AlGa3Se2S2 (Pm)

AlGa3Se2S2 was modelled from Ga2SeS (P2/m; itself made from GaS by substitution) by replacing 25% of the Ga by Al in an ordered pattern.

HSE06+D3: hybrid DFT (VASP), gave the structure
r2SCAN+D3(BJ): meta-GGA DFT (our DFT code), relaxed for itself
PET-OMat-S+D3(BJ): machine-learned potential, relaxed for itself

Computing times, on virtual CPUs of a shared AMD EPYC server
Method | k-points | One run
HSE06+D3 (VASP) | 2×4×2 | not given
r2SCAN+D3(BJ) (our DFT code) | 4×6×3 | 55 s on 1 CPU
r2SCAN (VASP) | 4×6×3 | not given
SCAN+rVV10 (VASP) | 4×6×3 | not given
RS-DDH (VASP) | 2×4×2 | not given
PET-OMat-S+D3(BJ) | n/a | under 1 s on 1 CPU
One run is the wall time to compute the 8-atom cell from scratch, at fixed geometry with those k-points, plus any analysis of its bands, orbitals and charges, which differs between methods. One run of RS-DDH (VASP) leaves out the run for its permittivity. Semilocal runs correct the energies, forces and stresses of HSE06+D3 (VASP) for a coarse k-mesh, and a single run's time leaves them out.

The formation energy's elemental references include the S8 molecule. HSE06+D3 (VASP): In tests on layered crystals, this functional mostly had a layer's own lattice within 1%, but put the layers 2 to 3% too far apart. The HSE06+D3 k-mesh is coarse, which can put its gap about 0.1 eV off.

Property | Method and value
Band gap (eV) | HSE06+D3 gives 2.26, r2SCAN+D3(BJ) gives 1.60
Formation energy (eV/atom) | r2SCAN+D3(BJ) gives −0.807, PET-OMat-S+D3(BJ) gives −0.680
Volume per atom (Å³) | HSE06+D3 gives 23.68, r2SCAN+D3(BJ) gives 23.18, PET-OMat-S+D3(BJ) gives 23.02
Bulk modulus (GPa) | PET-OMat-S+D3(BJ) gives 32
Harmonic-mean electron mass (m_e) | r2SCAN+D3(BJ) gives 0.327
Harmonic-mean hole mass (m_e) | r2SCAN+D3(BJ) gives 0.42

In HSE06+D3 the valence edge is mainly Se p and S p. rVV10 in the program VASP disagrees on the band gap, giving 0.80 eV.

At 0 K, HSE06+D3 finds no imaginary vibration at the zone centre. Its HSE06+D3 energy of mixing from Ga2SeS and Al2SeS in the P2/m structure is −9 meV/atom.

The crystal is monoclinic (Pm). Its primitive cell in extended XYZ format, in Å:
8
Lattice="6.359 0 0.034 0 3.6769 0 -2.0779 0 8.0903" pbc="T T T"
S 3.228 1.838 5.89
S 1.037 1.838 2.269
Al 4.273 0 6.814
Ga 0.031 0 1.182
Ga 1.108 1.838 6.93
Ga 3.136 1.838 1.289
Se 0.073 0 5.679
Se 4.239 0 2.443